Orthorhombic PtAg2Hg2Cu3 from first principles

This crystal was built from NiAu4Cu3 (Pmmm) by replacing Ni by Pt, then replacing Au by Hg, then replacing 50% of the Hg by Ag in an ordered pattern.

The geometry is from r2SCAN (our DFT code, 500 eV cutoff) under symmetry constraints. Values from PBEsol (our DFT code) and the machine-learned potential SevenNet-0 follow a separate relaxation.

Computing times, on virtual CPUs of a shared AMD EPYC server
Method | k-points | One run
r2SCAN (our DFT code) | 11×9×5 | 1.9 min on 1 CPU
r2SCAN (VASP) | 11×9×5 | not given
PBEsol (our DFT code) | 11×9×5 | 51 s on 1 CPU
r2SCAN-L (VASP) | 11×9×5 | not given
r2SCAN+SOC (our DFT code) | 11×9×5 | 2.2 min on 4 CPUs
HSE06 (our DFT code) | 9×7×4 | 64 s on 6 CPUs
SevenNet-0 | n/a | under 1 s on 1 CPU
One run is the wall time to compute the 8-atom cell from scratch, at fixed geometry with those k-points, plus any analysis of its bands, orbitals and charges, which differs between methods.

The density of states is a broadened average over interpolated bands, and can be 20% or more from the value at the Fermi level itself.

The crystal is orthorhombic (Pmmm). Its primitive cell in extended XYZ format, in Å:
8
Lattice="3.8656 0 0 0 4.0425 0 0 0 8.0532" pbc="T T T"
Pt 0 0 0
Cu 0 0 4.027
Cu 0 2.021 1.988
Cu 0 2.021 6.066
Ag 1.933 2.021 0
Ag 1.933 2.021 4.027
Hg 1.933 0 2.066
Hg 1.933 0 5.987

At 0 K, PBEsol finds no imaginary vibration at the zone centre, though SevenNet-0 finds a vibration that is very soft or unstable. In r2SCAN it is unstable against its elements.

Formation energy (eV/atom): r2SCAN gives 0.075, PBEsol gives 0.047, SevenNet-0 gives 0.087
Volume per atom (Å³): r2SCAN gives 15.73, PBEsol gives 15.32, SevenNet-0 gives 16.47
Bulk modulus (GPa): PBEsol gives 142, SevenNet-0 gives 121
Density of states within 0.4 eV of E_F (states/eV per atom): r2SCAN gives 0.29, PBEsol gives 0.30

It has no band gap in r2SCAN. It has none in HSE06 either.